Relaxed structures: CoSi2

Biaxial strain was applied to CoSi2 in the (001) plane. Positive strain is tensile. The atoms and the rest of the lattice relaxed, so that the only stress is the imposed one.

CoSi2 (Fm-3m), -2% biaxial strain in the (001) plane, relaxed in LDA (VASP):
{"group": "I4/mmm", "cell": {"a": 3.663, "c": 5.42}, "sites": [["Co", "2a", 0, 0, 0], ["Si", "4d", 0, 0.5, 0.25]]}

CoSi2 (Fm-3m), -1% biaxial strain in the (001) plane, relaxed in LDA (VASP):
{"group": "I4/mmm", "cell": {"a": 3.7, "c": 5.351}, "sites": [["Co", "2a", 0, 0, 0], ["Si", "4d", 0, 0.5, 0.25]]}

CoSi2 (Fm-3m), +1% biaxial strain in the (001) plane, relaxed in LDA (VASP):
{"group": "I4/mmm", "cell": {"a": 3.775, "c": 5.227}, "sites": [["Co", "2a", 0, 0, 0], ["Si", "4d", 0, 0.5, 0.25]]}

CoSi2 (Fm-3m), +2% biaxial strain in the (001) plane, relaxed in LDA (VASP):
{"group": "I4/mmm", "cell": {"a": 3.812, "c": 5.172}, "sites": [["Co", "2a", 0, 0, 0], ["Si", "4d", 0, 0.5, 0.25]]}

CoSi2 (Fm-3m), +2% biaxial strain in the (001) plane, other dimensions held, relaxed in LDA (VASP):
{"group": "I4/mmm", "cell": {"a": 3.812, "c": 5.286}, "sites": [["Co", "2a", 0, 0, 0], ["Si", "4d", 0, 0.5, 0.25]]}
